Relaxed structures: Au7Cu

In Au7Cu, every Au atom was replaced by Li or Zn. Each began in the structure of Au7Cu, and the atoms and the lattice relaxed within its symmetry.

Au7Cu (Fmmm), relaxed in vdW-DF2 (VASP):
{"group": "Fmmm", "cell": {"a": 6.09, "b": 8.606, "c": 11.997}, "sites": [["Au", "4b", 0, 0, 0.5], ["Au", "8i", 0, 0, 0.2395], ["Au", "16j", 0.25, 0.25, 0.1217], ["Cu", "4a", 0, 0, 0]]}

Au7Cu (Fmmm), relaxed in r2SCAN+rVV10 (our DFT code):
{"group": "Fmmm", "cell": {"a": 5.76, "b": 8.088, "c": 11.403}, "sites": [["Au", "4b", 0, 0, 0.5], ["Au", "8i", 0, 0, 0.2435], ["Au", "16j", 0.25, 0.25, 0.1221], ["Cu", "4a", 0, 0, 0]]}

Au7Cu (Fmmm), relaxed in HSE12 (our DFT code):
{"group": "Fmmm", "cell": {"a": 5.816, "b": 8.096, "c": 11.538}, "sites": [["Au", "4b", 0, 0, 0.5], ["Au", "8i", 0, 0, 0.2458], ["Au", "16j", 0.25, 0.25, 0.1223], ["Cu", "4a", 0, 0, 0]]}

Au7Cu (Fmmm), relaxed in LDA (SIESTA):
{"group": "Fmmm", "cell": {"a": 5.696, "b": 8.044, "c": 11.307}, "sites": [["Au", "4b", 0, 0, 0.5], ["Au", "8i", 0, 0, 0.2442], ["Au", "16j", 0.25, 0.25, 0.1224], ["Cu", "4a", 0, 0, 0]]}

Li7Cu (Fmmm), relaxed in r2SCAN (our DFT code):
{"group": "Fmmm", "cell": {"a": 5.911, "b": 8.0, "c": 11.881}, "sites": [["Cu", "4a", 0, 0, 0], ["Li", "4b", 0, 0, 0.5], ["Li", "8i", 0, 0, 0.2319], ["Li", "16j", 0.25, 0.25, 0.1154]]}

Li7Cu (Fmmm), relaxed in PBEsol (our DFT code):
{"group": "Fmmm", "cell": {"a": 5.841, "b": 7.915, "c": 11.766}, "sites": [["Cu", "4a", 0, 0, 0], ["Li", "4b", 0, 0, 0.5], ["Li", "8i", 0, 0, 0.2327], ["Li", "16j", 0.25, 0.25, 0.1156]]}

Li7Cu (Fmmm), relaxed in vdW-DF2 (VASP):
{"group": "Fmmm", "cell": {"a": 5.861, "b": 7.986, "c": 11.721}, "sites": [["Cu", "4a", 0, 0, 0], ["Li", "4b", 0, 0, 0.5], ["Li", "8i", 0, 0, 0.2347], ["Li", "16j", 0.25, 0.25, 0.1183]]}

Li7Cu (Fmmm), relaxed in r2SCAN+rVV10 (our DFT code):
{"group": "Fmmm", "cell": {"a": 5.902, "b": 7.981, "c": 11.869}, "sites": [["Cu", "4a", 0, 0, 0], ["Li", "4b", 0, 0, 0.5], ["Li", "8i", 0, 0, 0.2321], ["Li", "16j", 0.25, 0.25, 0.1154]]}

Li7Cu (Fmmm), relaxed in HSE06 (our DFT code):
{"group": "Fmmm", "cell": {"a": 6.007, "b": 7.808, "c": 12.16}, "sites": [["Cu", "4a", 0, 0, 0], ["Li", "4b", 0, 0, 0.5], ["Li", "8i", 0, 0, 0.2349], ["Li", "16j", 0.25, 0.25, 0.116]]}

Li7Cu (Fmmm), relaxed in HSE12 (our DFT code):
{"group": "Fmmm", "cell": {"a": 6.025, "b": 7.828, "c": 12.193}, "sites": [["Cu", "4a", 0, 0, 0], ["Li", "4b", 0, 0, 0.5], ["Li", "8i", 0, 0, 0.2351], ["Li", "16j", 0.25, 0.25, 0.1161]]}

Li7Cu (Fmmm), relaxed in LDA (SIESTA):
{"group": "Fmmm", "cell": {"a": 5.664, "b": 7.719, "c": 11.436}, "sites": [["Cu", "4a", 0, 0, 0], ["Li", "4b", 0, 0, 0.5], ["Li", "8i", 0, 0, 0.2332], ["Li", "16j", 0.25, 0.25, 0.116]]}

Zn7Cu (Fmmm), relaxed in r2SCAN+rVV10 (our DFT code):
{"group": "Fmmm", "cell": {"a": 5.234, "b": 7.377, "c": 11.231}, "sites": [["Cu", "4a", 0, 0, 0], ["Zn", "4b", 0, 0, 0.5], ["Zn", "8i", 0, 0, 0.2428], ["Zn", "16j", 0.25, 0.25, 0.1214]]}

Zn7Cu (Fmmm), relaxed in HSE06 (our DFT code):
{"group": "Fmmm", "cell": {"a": 5.394, "b": 7.435, "c": 11.624}, "sites": [["Cu", "4a", 0, 0, 0], ["Zn", "4b", 0, 0, 0.5], ["Zn", "8i", 0, 0, 0.2428], ["Zn", "16j", 0.25, 0.25, 0.1208]]}

Zn7Cu (Fmmm), relaxed in HSE12 (our DFT code):
{"group": "Fmmm", "cell": {"a": 5.395, "b": 7.429, "c": 11.619}, "sites": [["Cu", "4a", 0, 0, 0], ["Zn", "4b", 0, 0, 0.5], ["Zn", "8i", 0, 0, 0.2429], ["Zn", "16j", 0.25, 0.25, 0.1209]]}

Zn7Cu (Fmmm), relaxed in LDA (SIESTA) (doubtful: it relaxed to a cell whose proportions differ from the given one's by over 8%):
{"group": "Fmmm", "cell": {"a": 5.205, "b": 7.404, "c": 10.368}, "sites": [["Cu", "4a", 0, 0, 0], ["Zn", "4b", 0, 0, 0.5], ["Zn", "8i", 0, 0, 0.2478], ["Zn", "16j", 0.25, 0.25, 0.1237]]}

Li7Cu (Fmmm), held on the lattice of Au7Cu, relaxed in r2SCAN (our DFT code):
{"group": "Fmmm", "cell": {"a": 5.791, "b": 8.137, "c": 11.466}, "sites": [["Cu", "4a", 0, 0, 0], ["Li", "4b", 0, 0, 0.5], ["Li", "8i", 0, 0, 0.2324], ["Li", "16j", 0.25, 0.25, 0.1168]]}

Li7Cu (Fmmm), held on the lattice of Au7Cu, relaxed in PBEsol (our DFT code):
{"group": "Fmmm", "cell": {"a": 5.721, "b": 8.07, "c": 11.37}, "sites": [["Cu", "4a", 0, 0, 0], ["Li", "4b", 0, 0, 0.5], ["Li", "8i", 0, 0, 0.2331], ["Li", "16j", 0.25, 0.25, 0.117]]}

Li7Cu (Fmmm), held on the lattice of Au7Cu, relaxed in vdW-DF2 (VASP):
{"group": "Fmmm", "cell": {"a": 6.089, "b": 8.605, "c": 12.005}, "sites": [["Cu", "4a", 0, 0, 0], ["Li", "4b", 0, 0, 0.5], ["Li", "8i", 0, 0, 0.231], ["Li", "16j", 0.25, 0.25, 0.1182]]}

Li7Cu (Fmmm), held on the lattice of Au7Cu, relaxed in r2SCAN+rVV10 (our DFT code):
{"group": "Fmmm", "cell": {"a": 5.76, "b": 8.089, "c": 11.403}, "sites": [["Cu", "4a", 0, 0, 0], ["Li", "4b", 0, 0, 0.5], ["Li", "8i", 0, 0, 0.2327], ["Li", "16j", 0.25, 0.25, 0.1169]]}

Li7Cu (Fmmm), held on the lattice of Au7Cu, relaxed in HSE06 (our DFT code):
{"group": "Fmmm", "cell": {"a": 5.816, "b": 8.092, "c": 11.54}, "sites": [["Cu", "4a", 0, 0, 0], ["Li", "4b", 0, 0, 0.5], ["Li", "8i", 0, 0, 0.2343], ["Li", "16j", 0.25, 0.25, 0.1177]]}

Li7Cu (Fmmm), held on the lattice of Au7Cu, relaxed in HSE12 (our DFT code):
{"group": "Fmmm", "cell": {"a": 5.816, "b": 8.096, "c": 11.538}, "sites": [["Cu", "4a", 0, 0, 0], ["Li", "4b", 0, 0, 0.5], ["Li", "8i", 0, 0, 0.2345], ["Li", "16j", 0.25, 0.25, 0.1179]]}

Li7Cu (Fmmm), held on the lattice of Au7Cu, relaxed in LDA (SIESTA):
{"group": "Fmmm", "cell": {"a": 5.695, "b": 8.042, "c": 11.308}, "sites": [["Cu", "4a", 0, 0, 0], ["Li", "4b", 0, 0, 0.5], ["Li", "8i", 0, 0, 0.2321], ["Li", "16j", 0.25, 0.25, 0.1166]]}
